Relaxed structures: Nb4C3

Films of Nb4C3 with (11-20) faces were cut to different thicknesses. Each has the bulk's composition, and bare surfaces. The in-plane lattice was held at the bulk's, and all atoms relaxed.

The (11-20) surface of Nb4C3 (R-3m), 4.7 Å film, relaxed in PBEsol (Quantum ESPRESSO):
21
Lattice="10.2954 -0.0001 0 -0.9459 5.3219 0 0 0 16.1212" pbc="T T F"
C 2.45 1.216 6.536
C -0.473 2.661 6.466
C 6.899 4.106 6.536
Nb 8.855 0.76 6.648
Nb 6.096 2.287 6.636
Nb 3.254 3.035 6.636
Nb 0.495 4.561 6.648
C 0 0 8.061
Nb 3.759 0.581 8.061
C 7.463 1.398 8.061
Nb 0.925 1.936 8.061
Nb 8.425 3.386 8.061
C 1.886 3.924 8.061
Nb 5.591 4.741 8.061
Nb 8.855 0.76 9.473
Nb 6.096 2.287 9.486
Nb 3.254 3.035 9.486
Nb 0.495 4.561 9.473
C 2.45 1.216 9.585
C 6.899 4.106 9.585
C -0.473 2.661 9.656

The (11-20) surface of Nb4C3 (R-3m), 6.2 Å film, relaxed in PBEsol (Quantum ESPRESSO):
28
Lattice="10.2954 -0.0001 0 -0.9459 5.3219 0 0 0 17.6818" pbc="T T F"
C 2.47 1.23 6.546
C -0.473 2.661 6.502
C 6.879 4.092 6.546
Nb 6.016 2.257 6.605
Nb 3.334 3.065 6.605
Nb 8.833 0.748 6.668
Nb 0.517 4.574 6.668
C 0 0 7.986
C 7.409 1.395 8.014
Nb 0.954 1.951 8.017
Nb 8.396 3.371 8.017
C 1.94 3.927 8.014
Nb 3.732 0.569 8.079
Nb 5.618 4.752 8.079
Nb 6.091 2.091 9.603
Nb 3.259 3.23 9.603
Nb 8.869 0.71 9.665
C 2.413 1.266 9.668
C -0.473 2.661 9.696
C 6.936 4.056 9.668
Nb 0.481 4.612 9.665
Nb 0.99 1.913 11.014
Nb 8.36 3.409 11.014
Nb 3.807 0.404 11.077
C 7.352 1.431 11.136
C 1.997 3.891 11.136
Nb 5.543 4.918 11.077
C 0 0 11.18

The (11-20) surface of Nb4C3 (R-3m), 7.8 Å film, relaxed in PBEsol (Quantum ESPRESSO):
35
Lattice="10.2954 -0.0001 0 -0.9459 5.3219 0 0 0 19.2423" pbc="T T F"
C 2.478 1.24 6.535
C -0.473 2.661 6.484
C 6.871 4.082 6.535
Nb 6.022 2.238 6.618
Nb 3.327 3.084 6.618
Nb 8.838 0.735 6.665
Nb 0.511 4.587 6.665
C 0 0 8.007
C 7.428 1.369 8.034
Nb 0.955 1.964 8
Nb 8.394 3.358 8
C 1.922 3.953 8.034
Nb 3.744 0.604 8.061
Nb 5.606 4.718 8.061
Nb 8.867 0.684 9.621
C 2.403 1.301 9.621
Nb 6.142 2.099 9.621
C -0.473 2.661 9.621
Nb 3.207 3.223 9.621
C 6.946 4.021 9.621
Nb 0.483 4.638 9.621
C 0 0 11.235
Nb 3.744 0.604 11.182
C 7.428 1.369 11.209
Nb 0.955 1.964 11.242
Nb 8.394 3.358 11.242
C 1.922 3.953 11.209
Nb 5.606 4.718 11.182
Nb 8.838 0.735 12.577
Nb 6.022 2.238 12.624
Nb 3.327 3.084 12.624
Nb 0.511 4.587 12.577
C 2.478 1.24 12.707
C 6.871 4.082 12.707
C -0.473 2.661 12.759
